Crystal record: HfTaSiGe (Pmm2)

This crystal was modelled from HfTiSiGe (Pmm2; itself made from TiSi by substitution) by replacing Ti by Ta.

We optimised the atoms and lattice with plane-wave PBE in VASP, keeping the symmetry. For comparison we relaxed it with the machine-learned potential PET-OMAD-S.

Computing times, on virtual CPUs of a shared server
Method | k-points | One run
PBE (VASP) | 9×5×8 | 2.6 min on 2 CPUs
r2SCAN+rVV10 (VASP) | 9×5×8 | 5.1 min on 2 CPUs
PET-OMAD-S | n/a | under 1 s on 1 CPU
One run is the wall time to compute the 8-atom cell from scratch, at fixed geometry with those k-points, plus any analysis of its bands, orbitals and charges, which differs between methods.

A machine-learned potential finds that this structure, once disturbed, distorts and gains at least 25 meV per atom. The density of states is a broadened average over interpolated bands, and can be 20% or more from the value at the Fermi level itself.

The crystal is orthorhombic, Pmm2 (No. 25), with a = 3.727 Å, b = 7.695 Å, c = 4.839 Å. Its sites are Si 2h (1/2, 0.257, 0.031); Ta 1b (0, 1/2, 0.072), 1d (1/2, 1/2, 0.577); Ge 2g (0, 0.255, 0.535); Hf 1c (1/2, 0, 0.564), 1a (0, 0, 0.062).

At 0 K, PET-OMAD-S finds no imaginary vibration in a supercell of 64 atoms.

Property | Method and value
Formation energy (eV/atom) | PBE gives −0.276, PET-OMAD-S gives −0.374
Volume per atom (Å³) | PBE gives 17.35, PET-OMAD-S gives 16.99
Bulk modulus (GPa) | PET-OMAD-S gives 149
Density of states at E_F (states/eV per atom) | PBE gives 0.47

It has no band gap in PBE, and the states at the Fermi level are mainly Ta d and Hf d.